Computed properties of NbTa2ReSe8 (P3m1)

This crystal was derived from NbW2ReS8 (P3m1; itself made from WS2 by substitution) by replacing W by Ta, then replacing S by Se.

rev-vdW-DF2: plane-wave DFT (VASP), gave the structure

A machine-learned potential finds that this structure, once disturbed, distorts and gains at least 14 meV per atom. The density of states is a broadened average over interpolated bands, and can be 20% or more from the value at the Fermi level itself.

Formation energy (eV/atom): rev-vdW-DF2 gives −0.654
Volume per atom (Å³): rev-vdW-DF2 gives 21.62
Density of states within 0.4 eV of E_F (states/eV per atom): rev-vdW-DF2 gives 0.68

It has no band gap in rev-vdW-DF2.

The crystal is trigonal, P3m1 (No. 156), with a = 3.433 Å, c = 25.425 Å. Its sites are Se 1b (1/3, 2/3, 0.3133), 1c (2/3, 1/3, 0.0582), 1b (1/3, 2/3, 0.4459), 1c (2/3, 1/3, 0.1910), 1b (1/3, 2/3, 0.8039), 1c (2/3, 1/3, 0.5634), 1b (1/3, 2/3, 0.9366), 1c (2/3, 1/3, 0.6877); Nb 1c (2/3, 1/3, 0.8705); Ta 1b (1/3, 2/3, 0.1246), 1c (2/3, 1/3, 0.3794); Re 1b (1/3, 2/3, 0.6255).